Relaxed structures: GaAlAs2

In GaAlAs2, one As atom in 14 (next to 1 Al and 3 Ga) was replaced by Si, Se or Te. All runs used one cell of 28 atoms, in which the atoms and the lattice relaxed.

Si substituting for As (next to 1 Al and 3 Ga) in GaAlAs2 (R3m), 1 in 14, relaxed in PBE (GPAW):
{"group": "R3", "cell": {"a": 10.732, "c": 20.017}, "sites": [["Al", "3a", 0, 0, 0.2135], ["Al", "9b", 0.0476, 0.2378, 0.881], ["Al", "9b", 0.1431, 0.7153, 0.214], ["As", "3a", 0, 0, 0.5886], ["As", "9b", 0.0473, 0.238, 0.2562], ["As", "9b", 0.0496, 0.2389, 0.7567], ["As", "9b", 0.1418, 0.7144, 0.0897], ["As", "9b", 0.1422, 0.7145, 0.5887], ["Ga", "3a", 0, 0, 0.7134], ["Ga", "9b", 0.0476, 0.239, 0.3807], ["Ga", "9b", 0.1489, 0.7126, 0.7139], ["Si", "3a", 0, 0, 0.0915]]}

Se substituting for As (next to 1 Al and 3 Ga) in GaAlAs2 (R3m), 1 in 14, relaxed in PBE (GPAW):
{"group": "R3", "cell": {"a": 10.803, "c": 20.002}, "sites": [["Al", "3a", 0, 0, 0.784], ["Al", "9b", 0.0466, 0.8094, 0.452], ["Al", "9b", 0.1425, 0.428, 0.7855], ["As", "3a", 0, 0, 0.4109], ["As", "9b", 0.0475, 0.8103, 0.0784], ["As", "9b", 0.0477, 0.8115, 0.5761], ["As", "9b", 0.1417, 0.4299, 0.9095], ["As", "9b", 0.1432, 0.4282, 0.4121], ["Ga", "3a", 0, 0, 0.2855], ["Ga", "9b", 0.0498, 0.8008, 0.9533], ["Ga", "9b", 0.1435, 0.4291, 0.2863], ["Se", "3a", 0, 0, 0.9098]]}

Te substituting for As (next to 1 Al and 3 Ga) in GaAlAs2 (R3m), 1 in 14, relaxed in PBE (GPAW):
{"group": "R3", "cell": {"a": 10.852, "c": 20.122}, "sites": [["Al", "3a", 0, 0, 0.7767], ["Al", "9b", 0.047, 0.8104, 0.4529], ["Al", "9b", 0.1432, 0.4277, 0.7853], ["As", "3a", 0, 0, 0.4111], ["As", "9b", 0.0454, 0.8114, 0.5765], ["As", "9b", 0.0486, 0.8094, 0.0796], ["As", "9b", 0.1415, 0.426, 0.4108], ["As", "9b", 0.1424, 0.4318, 0.909], ["Ga", "3a", 0, 0, 0.2855], ["Ga", "9b", 0.0524, 0.7929, 0.9556], ["Ga", "9b", 0.1412, 0.4286, 0.2856], ["Te", "3a", 0, 0, 0.9104]]}
